Relaxed structures: V2Pd3

Films of V2Pd3 were cut with (001), (100) or (110) faces. Each has the bulk's composition, and bare surfaces. Indices refer to the conventional cell of the ordered crystal (Cmcm). On the hexagonal axes of the simpler crystal in which V and Pd aren't told apart, (001) is of the type {0001}, (100) is of the type {11-20} and (110) is of the type {21-30}. The in-plane lattice was held at the bulk's, and all atoms relaxed.

The (100) surface of V2Pd3 (Cmcm), 13.5 Å film, spin-polarized, relaxed in r2SCAN (VASP):
20
Lattice="4.77 0 0 0 4.3633 0 0 0 25.0794" pbc="T T F"
Pd 0.96 1.091 6.331
Pd 3.81 3.272 6.331
V 3.282 1.091 7.674
V 1.488 3.272 7.674
Pd 0.853 1.091 9.077
Pd 3.917 3.272 9.077
V 3.246 1.091 10.485
V 1.524 3.272 10.485
Pd 0.851 1.091 11.799
Pd 3.919 3.272 11.799
Pd 3.236 1.091 13.281
Pd 1.534 3.272 13.281
V 0.861 1.091 14.594
V 3.909 3.272 14.594
Pd 3.238 1.091 16.002
Pd 1.532 3.272 16.002
V 0.897 1.091 17.405
V 3.873 3.272 17.405
Pd 3.345 1.091 18.749
Pd 1.425 3.272 18.749

The (100) surface of V2Pd3 (Cmcm), 13.5 Å film, spin-polarized, relaxed in PBEsol (Quantum ESPRESSO):
20
Lattice="4.7247 0 0 0 4.339 0 0 0 25.0794" pbc="T T F"
Pd 0.954 1.085 6.48
Pd 3.771 3.254 6.48
V 3.251 1.085 7.823
V 1.474 3.254 7.823
Pd 0.844 1.085 9.166
Pd 3.881 3.254 9.166
V 3.19 1.085 10.529
V 1.535 3.254 10.529
Pd 0.821 1.085 11.837
Pd 3.904 3.254 11.837
Pd 3.183 1.085 13.243
Pd 1.542 3.254 13.243
V 0.827 1.085 14.55
V 3.897 3.254 14.55
Pd 3.206 1.085 15.914
Pd 1.519 3.254 15.914
V 0.888 1.085 17.256
V 3.836 3.254 17.256
Pd 3.316 1.085 18.6
Pd 1.409 3.254 18.6

The (110) surface of V2Pd3 (Cmcm), 8.9 Å film, relaxed in r2SCAN (VASP):
20
Lattice="4.3633 0 0 0 7.1966 0 0 0 21.2631" pbc="T T F"
Pd 3.272 4.158 6.659
V 1.091 5.487 6.756
V 1.091 0.994 7.627
Pd 3.272 6.674 7.554
Pd 1.091 3.546 8.266
Pd 3.272 1.997 8.427
Pd 1.091 6.119 9.183
V 3.272 4.601 9.332
Pd 1.091 1.453 10.081
V 3.272 7.168 10.279
V 1.091 4.077 10.984
Pd 3.272 2.595 11.182
V 1.091 6.644 11.932
Pd 3.272 5.126 12.08
Pd 1.091 2.051 12.836
Pd 3.272 0.502 12.998
V 3.272 3.054 13.636
Pd 1.091 4.571 13.709
V 3.272 5.758 14.507
Pd 1.091 7.087 14.604

The (110) surface of V2Pd3 (Cmcm), 8.9 Å film, relaxed in PBEsol (Quantum ESPRESSO):
20
Lattice="4.339 0 0 0 7.1547 0 0 0 21.2631" pbc="T T F"
Pd 3.254 4.144 6.679
V 1.085 5.494 6.785
V 1.085 0.975 7.628
Pd 3.254 6.633 7.613
Pd 1.085 3.548 8.271
Pd 3.254 2.002 8.443
Pd 1.085 6.073 9.238
V 3.254 4.554 9.324
Pd 1.085 1.447 10.077
V 3.254 0.006 10.287
V 1.085 4.018 10.976
Pd 3.254 2.578 11.186
V 1.085 6.625 11.939
Pd 3.254 5.107 12.025
Pd 1.085 2.023 12.82
Pd 3.254 0.477 12.992
V 3.254 3.05 13.635
Pd 1.085 4.547 13.65
V 3.254 5.686 14.478
Pd 1.085 7.036 14.584
